Relaxed structures: Hf3SSe2Te3

One point defect at a time was put into Hf3SSe2Te3: Se-on-S antisite; Se vacancy (site 1 of 2). The perfect cell has 36 atoms. Its lattice was held, and the atoms relaxed.

A neutral Se-on-S antisite in Hf3SSe2Te3 (P3m1), 36-atom cell, relaxed in r2SCAN+D3(BJ) (VASP):
{"group": "P3m1", "cell": {"a": 7.649, "c": 19.36}, "sites": [["Hf", "1b", "1/3", "2/3", 0.355], ["Hf", "1b", "1/3", "2/3", 0.6596], ["Hf", "1b", "1/3", "2/3", 0.9954], ["Hf", "3d", 0.3333, 0.1667, 0.9954], ["Hf", "3d", 0.3334, 0.1667, 0.659], ["Hf", "3d", 0.3373, 0.1686, 0.3546], ["S", "3d", 0.0002, 0.5001, 0.4203], ["Se", "1a", 0, 0, 0.4293], ["Se", "1a", 0, 0, 0.7375], ["Se", "1c", "2/3", "1/3", 0.5804], ["Se", "3d", 0.1671, 0.3341, 0.5809], ["Se", "3d", 0.5003, 0.0005, 0.7378], ["Te", "1a", 0, 0, 0.0886], ["Te", "1c", "2/3", "1/3", 0.2581], ["Te", "1c", "2/3", "1/3", 0.9021], ["Te", "3d", 0.0001, 0.5, 0.0886], ["Te", "3d", 0.1663, 0.3325, 0.2594], ["Te", "3d", 0.1667, 0.3333, 0.9021]]}

A neutral Se-on-S antisite in Hf3SSe2Te3 (P3m1), 36-atom cell, relaxed in rev-vdW-DF2 (VASP):
{"group": "P3m1", "cell": {"a": 7.585, "c": 19.317}, "sites": [["Hf", "1b", "1/3", "2/3", 0.355], ["Hf", "1b", "1/3", "2/3", 0.66], ["Hf", "1b", "1/3", "2/3", 0.9953], ["Hf", "3d", 0.3333, 0.1666, 0.9953], ["Hf", "3d", 0.3334, 0.1667, 0.6594], ["Hf", "3d", 0.3372, 0.1686, 0.3544], ["S", "3d", 0.0003, 0.5002, 0.4218], ["Se", "1a", 0, 0, 0.4312], ["Se", "1a", 0, 0, 0.7401], ["Se", "1c", "2/3", "1/3", 0.5787], ["Se", "3d", 0.1671, 0.3342, 0.5792], ["Se", "3d", 0.5003, 0.0005, 0.7404], ["Te", "1a", 0, 0, 0.0908], ["Te", "1c", "2/3", "1/3", 0.2556], ["Te", "1c", "2/3", "1/3", 0.8998], ["Te", "3d", 0.0001, 0.5, 0.0908], ["Te", "3d", 0.1663, 0.3326, 0.2569], ["Te", "3d", 0.1667, 0.3333, 0.8998]]}

A neutral Se vacancy (site 1 of 2) in Hf3SSe2Te3 (P3m1), 36-atom cell, relaxed in r2SCAN+D3(BJ) (VASP):
{"group": "P3m1", "cell": {"a": 7.649, "c": 19.36}, "sites": [["Hf", "1c", "2/3", "1/3", 0.3576], ["Hf", "1c", "2/3", "1/3", 0.6571], ["Hf", "1c", "2/3", "1/3", 0.9951], ["Hf", "3d", 0.1666, 0.3332, 0.357], ["Hf", "3d", 0.1666, 0.3332, 0.9951], ["Hf", "3d", 0.1675, 0.335, 0.6596], ["S", "1b", "1/3", "2/3", 0.4222], ["S", "3d", 0.3323, 0.1661, 0.4227], ["Se", "1b", "1/3", "2/3", 0.7372], ["Se", "3d", 0.0024, 0.5012, 0.5795], ["Se", "3d", 0.3332, 0.1666, 0.7354], ["Te", "1a", 0, 0, 0.261], ["Te", "1a", 0, 0, 0.9017], ["Te", "1b", "1/3", "2/3", 0.0882], ["Te", "3d", 0.3333, 0.1667, 0.0883], ["Te", "3d", 0.5001, 0.0001, 0.9016], ["Te", "3d", 0.5003, 0.0006, 0.2614]]}

A neutral Se vacancy (site 1 of 2) in Hf3SSe2Te3 (P3m1), 36-atom cell, relaxed in rev-vdW-DF2 (VASP):
{"group": "P3m1", "cell": {"a": 7.585, "c": 19.317}, "sites": [["Hf", "1a", 0, 0, 0.3571], ["Hf", "1a", 0, 0, 0.6578], ["Hf", "1a", 0, 0, 0.9953], ["Hf", "3d", 0.0002, 0.5001, 0.3564], ["Hf", "3d", 0.0002, 0.5001, 0.9952], ["Hf", "3d", 0.5029, 0.0057, 0.6601], ["S", "1c", "2/3", "1/3", 0.4234], ["S", "3d", 0.1672, 0.3344, 0.4237], ["Se", "1c", "2/3", "1/3", 0.7404], ["Se", "3d", 0.1677, 0.3354, 0.7381], ["Se", "3d", 0.3355, 0.1677, 0.5779], ["Te", "1b", "1/3", "2/3", 0.2581], ["Te", "1b", "1/3", "2/3", 0.8995], ["Te", "1c", "2/3", "1/3", 0.0906], ["Te", "3d", 0.1666, 0.3333, 0.0906], ["Te", "3d", 0.3328, 0.1664, 0.2584], ["Te", "3d", 0.3331, 0.1666, 0.8994]]}
